Relaxed structures: TaWGe2Si2

The outermost plane of Ge on both faces of a (100) film of TaWGe2Si2 was replaced by C, Sn or Pt. The film has 12 atoms in its cell. They relaxed, at the in-plane lattice that an earlier step gave it.

A (100) film of TaWGe2Si2, about 8 Å thick (on the ordered crystal's own axes), with Sn for the outermost Ge, relaxed in PBE:
12
Lattice="3.3189 0 0 0 6.6303 0 0 0 19.951" pbc="T T F"
Sn 0 6.387 5.902
Si 0 3.469 6.798
Ta 1.659 1.626 7.861
W 1.659 4.985 8.055
Si 0 0.045 9.216
Ge 0 3.26 9.306
Ge 1.659 5.025 10.645
Si 1.659 1.611 10.735
W 0 3.301 11.896
Ta 0 0.029 12.09
Si 1.659 4.816 13.153
Sn 1.659 1.898 14.049
